Crystal record: SbVAs2Cl2 (P-6m2)

This crystal was modelled from SbVAs2Br2 (P-6m2; itself made from WSe2 by substitution) by replacing Br by Cl.

How was it computed?
The geometry is from PBE+D3(BJ) (VASP, 500 eV cutoff) under symmetry constraints. Single-point runs followed with LAK (VASP).

Computing times, on virtual CPUs of a shared server
Method | k-points | One run
PBE+D3(BJ) (VASP) | 12×12×3 | 2.5 min on 2 CPUs
LAK (VASP) | 12×12×3 | 13 min on 2 CPUs
One run is the wall time to compute the 6-atom cell from scratch, at fixed geometry with those k-points, plus any analysis of its bands, orbitals and charges, which differs between methods.

A machine-learned potential finds that this structure, once disturbed, distorts and gains at least 90 meV per atom. The density of states is a broadened average over interpolated bands, and can be 20% or more from the value at the Fermi level itself. The orbitals' densities at the program's own Fermi level add up to more than the PBE+D3(BJ) density of states. Two such values in three are over 10% too low, and some by half. Bulk SbVAs2Cl2 was computed with parallel spins. At its relaxed geometry under PBE+D3(BJ), the lower of two antiparallel starts ends within 15 meV per magnetic atom, so the true order is left open.

Where are the atoms?
The crystal is hexagonal (P-6m2). Its primitive cell in fractional coordinates:
a, b, c = 3.582, 3.582, 12.289 Å; α, β, γ = 90°, 90°, 120°
V 0.6667 0.3333 0.5
As 0.3333 0.6667 0.6056
As 0.3333 0.6667 0.3944
Cl 0.6667 0.3333 0.1659
Cl 0.6667 0.3333 0.8341
Sb 0.3333 0.6667 0

What does the calculation predict?
Method | Formation energy (eV/atom) | Spin moment per atom (μB) | Volume per atom (Å³) | Density of states at E_F (states/eV per atom)
PBE+D3(BJ) | −0.239 | 0.13 | 22.76 | 0.32
LAK | n/a | 0.12 | n/a | 0.23

It has no band gap in PBE+D3(BJ).